Relaxed structures: Ba2LuBiO6

In Ba2LuBiO6, a fraction x of the Ba atoms was replaced by Sr. Every composition used one cell of 10 atoms with 2 of these sites, and the atoms and the lattice relaxed.

Ba2LuBiO6 (Fm-3m), relaxed in OFR2 (VASP):
{"group": "Fm-3m", "cell": {"a": 8.508}, "sites": [["Ba", "8c", 0.25, 0.25, 0.25], ["Bi", "4b", 0, 0, 0.5], ["Lu", "4a", 0, 0, 0], ["O", "24e", 0, 0, 0.2535]]}

Ba2LuBiO6 (Fm-3m), relaxed in r2SCANh+SOC (our DFT code):
{"group": "Fm-3m", "cell": {"a": 8.507}, "sites": [["Ba", "8c", 0.25, 0.25, 0.25], ["Bi", "4b", 0, 0, 0.5], ["Lu", "4a", 0, 0, 0], ["O", "24e", 0, 0, 0.2554]]}

Ba2LuBiO6 (Fm-3m), relaxed in BLYP+D3 (SIESTA):
{"group": "Fm-3m", "cell": {"a": 8.714}, "sites": [["Ba", "8c", 0.25, 0.25, 0.25], ["Bi", "4b", 0, 0, 0.5], ["Lu", "4a", 0, 0, 0], ["O", "24e", 0, 0, 0.2512]]}

BaSrLuBiO6 (F-43m), unstable to distortion according to a learned potential, relaxed in PBEsol (our DFT code):
{"group": "F-43m", "cell": {"a": 8.447}, "sites": [["Ba", "4c", 0.25, 0.25, 0.25], ["Bi", "4b", 0, 0, 0.5], ["Lu", "4a", 0, 0, 0], ["O", "24f", 0, 0, 0.2537], ["Sr", "4d", 0.25, 0.25, 0.75]]}

BaSrLuBiO6 (F-43m), unstable to distortion according to a learned potential, relaxed in r2SCAN+D3(BJ) (our DFT code):
{"group": "F-43m", "cell": {"a": 8.449}, "sites": [["Ba", "4c", 0.25, 0.25, 0.25], ["Bi", "4b", 0, 0, 0.5], ["Lu", "4a", 0, 0, 0], ["O", "24f", 0, 0, 0.2545], ["Sr", "4d", 0.25, 0.25, 0.75]]}

BaSrLuBiO6 (F-43m), unstable to distortion according to a learned potential, relaxed in OFR2 (VASP):
{"group": "F-43m", "cell": {"a": 8.458}, "sites": [["Ba", "4c", 0.25, 0.25, 0.25], ["Bi", "4b", 0, 0, 0.5], ["Lu", "4a", 0, 0, 0], ["O", "24f", 0, 0, 0.2535], ["Sr", "4d", 0.25, 0.25, 0.75]]}

BaSrLuBiO6 (F-43m), unstable to distortion according to a learned potential, relaxed in r2SCANh+SOC (our DFT code):
{"group": "F-43m", "cell": {"a": 8.449}, "sites": [["Ba", "4c", 0.25, 0.25, 0.25], ["Bi", "4b", 0, 0, 0.5], ["Lu", "4a", 0, 0, 0], ["O", "24f", 0, 0, 0.2553], ["Sr", "4d", 0.25, 0.25, 0.75]]}

BaSrLuBiO6 (F-43m), unstable to distortion according to a learned potential, relaxed in HSE06 (VASP):
{"group": "F-43m", "cell": {"a": 8.476}, "sites": [["Ba", "4c", 0.25, 0.25, 0.25], ["Bi", "4b", 0, 0, 0.5], ["Lu", "4a", 0, 0, 0], ["O", "24f", 0, 0, 0.2561], ["Sr", "4d", 0.25, 0.25, 0.75]]}

BaSrLuBiO6 (F-43m), unstable to distortion according to a learned potential, relaxed in BLYP+D3 (SIESTA):
{"group": "F-43m", "cell": {"a": 8.657}, "sites": [["Ba", "4c", 0.25, 0.25, 0.25], ["Bi", "4b", 0, 0, 0.5], ["Lu", "4a", 0, 0, 0], ["O", "24f", 0, 0, 0.2512], ["Sr", "4d", 0.25, 0.25, 0.75]]}

Sr2LuBiO6 (Fm-3m), unstable to distortion according to a learned potential, relaxed in PBEsol (our DFT code):
{"group": "Fm-3m", "cell": {"a": 8.394}, "sites": [["Bi", "4b", 0, 0, 0.5], ["Lu", "4a", 0, 0, 0], ["O", "24e", 0, 0, 0.2536], ["Sr", "8c", 0.25, 0.25, 0.25]]}

Sr2LuBiO6 (Fm-3m), unstable to distortion according to a learned potential, relaxed in r2SCAN+D3(BJ) (our DFT code):
{"group": "Fm-3m", "cell": {"a": 8.387}, "sites": [["Bi", "4b", 0, 0, 0.5], ["Lu", "4a", 0, 0, 0], ["O", "24e", 0, 0, 0.2544], ["Sr", "8c", 0.25, 0.25, 0.25]]}

Sr2LuBiO6 (Fm-3m), unstable to distortion according to a learned potential, relaxed in OFR2 (VASP):
{"group": "Fm-3m", "cell": {"a": 8.405}, "sites": [["Bi", "4b", 0, 0, 0.5], ["Lu", "4a", 0, 0, 0], ["O", "24e", 0, 0, 0.2534], ["Sr", "8c", 0.25, 0.25, 0.25]]}

Sr2LuBiO6 (Fm-3m), unstable to distortion according to a learned potential, relaxed in r2SCANh+SOC (our DFT code):
{"group": "Fm-3m", "cell": {"a": 8.388}, "sites": [["Bi", "4b", 0, 0, 0.5], ["Lu", "4a", 0, 0, 0], ["O", "24e", 0, 0, 0.2551], ["Sr", "8c", 0.25, 0.25, 0.25]]}

Sr2LuBiO6 (Fm-3m), unstable to distortion according to a learned potential, relaxed in HSE06 (VASP):
{"group": "Fm-3m", "cell": {"a": 8.418}, "sites": [["Bi", "4b", 0, 0, 0.5], ["Lu", "4a", 0, 0, 0], ["O", "24e", 0, 0, 0.2559], ["Sr", "8c", 0.25, 0.25, 0.25]]}

Sr2LuBiO6 (Fm-3m), unstable to distortion according to a learned potential, relaxed in BLYP+D3 (SIESTA):
{"group": "Fm-3m", "cell": {"a": 8.597}, "sites": [["Bi", "4b", 0, 0, 0.5], ["Lu", "4a", 0, 0, 0], ["O", "24e", 0, 0, 0.2513], ["Sr", "8c", 0.25, 0.25, 0.25]]}
